Magnetic moments of Nb8Mn2Cu5 (P42/mnm)

The starting structure is that of Nb2Pt (P42/mnm), with the Nb on one of its sites replaced by Mn, and Pt replaced by Cu.

VASP relaxed the atoms and the lattice in PBE, with PBE PAW potentials (Mn_pv, Cu, Nb_pv), a 520 eV cutoff, Gaussian smearing of 0.1 eV and 3×3×5 k-points along the computed cell's own vectors. The spins are collinear and spin–orbit coupling is left out, so no moment has an orbital part. An atom's moment is the part within a sphere round it, so the atoms' moments needn't add up to the cell's. In a test, such moments on V to Ni lay typically 0.2 to 0.4 μB from measured ordered moments. In a test, a search of spin orders like the one below ended with antiparallel spins for three in four known antiferromagnets, and with parallel ones for seven in eight ferromagnets.

Computing times, on virtual CPUs of a shared Intel Xeon server
Method | k-points | Work | Runs | Total CPU time
PBE (VASP) | 3×3×5 | 1 cell of 30 atoms, relaxed | 8 | 13 h
A total includes any relaxation, mostly from another method's geometry, and further runs for band edges, spin states, other properties or references, whose cells and meshes can differ.

The PBE formation energy is against the pure elements, each relaxed by the same method, and has no fitted corrections. In a test on known compounds, such values lay typically 0.05 eV per atom from measured enthalpies, and over 0.18 in one case of ten.

The crystal is tetragonal (P42/mnm). Its 30-atom cell in extended XYZ format, in Å:
30
Lattice="9.5622 0 0 0 9.5622 0 0 0 5.1484" pbc="T T T"
Mn 5.694 3.868 2.574
Mn 3.868 5.694 2.574
Mn 8.65 8.65 0
Mn 0.913 0.913 0
Cu 0 0 2.574
Cu 4.781 4.781 0
Cu 8.925 7.155 2.574
Cu 0.637 2.407 2.574
Cu 5.418 2.374 0
Cu 4.144 7.188 0
Cu 7.155 8.925 2.574
Cu 2.407 0.637 2.574
Cu 2.374 5.418 0
Cu 7.188 4.144 0
Nb 8.248 4.436 2.574
Nb 1.315 5.126 2.574
Nb 6.096 9.217 0
Nb 3.466 0.345 0
Nb 4.436 8.248 2.574
Nb 5.126 1.315 2.574
Nb 9.217 6.096 0
Nb 0.345 3.466 0
Nb 7.799 1.763 1.296
Nb 1.763 7.799 1.296
Nb 6.544 6.544 3.87
Nb 3.018 3.018 3.87
Nb 1.763 7.799 3.853
Nb 7.799 1.763 3.853
Nb 3.018 3.018 1.279
Nb 6.544 6.544 1.279

Spin moments in μB, in the same order of atoms:
PBE: 2.80 −2.80 2.80 −2.80 0.00 0.00 0.00 0.00 0.00 0.00 0.00 0.00 0.00 0.00 −0.22 0.22 −0.22 0.22 0.21 −0.21 −0.21 0.21 −0.03 0.03 −0.03 0.03 0.03 −0.03 0.03 −0.03

Net spin moment of the 30-atom cell: PBE gives 0.00 μB
Formation energy: PBE gives 0.124 eV/atom
Volume: PBE gives 15.69 Å³ per atom

In PBE the state given has antiparallel spins that cancel, and no gap or one of under 0.1 eV. Its spins started with sizes of 4 μB on Mn. The crystal was first relaxed from a start with parallel spins, and two other patterns of signs were then tried at that geometry. The lower lay 99 meV per atom of Mn below the first state, so it was relaxed in its turn and is the one given. The first had parallel spins, with a net moment of 7.12 μB for this cell. An order that wasn't tried may lie lower. The relaxation kept the symmetry of the atoms and their starting spins. Any distortions of under 0.02 Å were then averaged out.

As the formation energy is positive, the crystal is unstable against its elements in this method.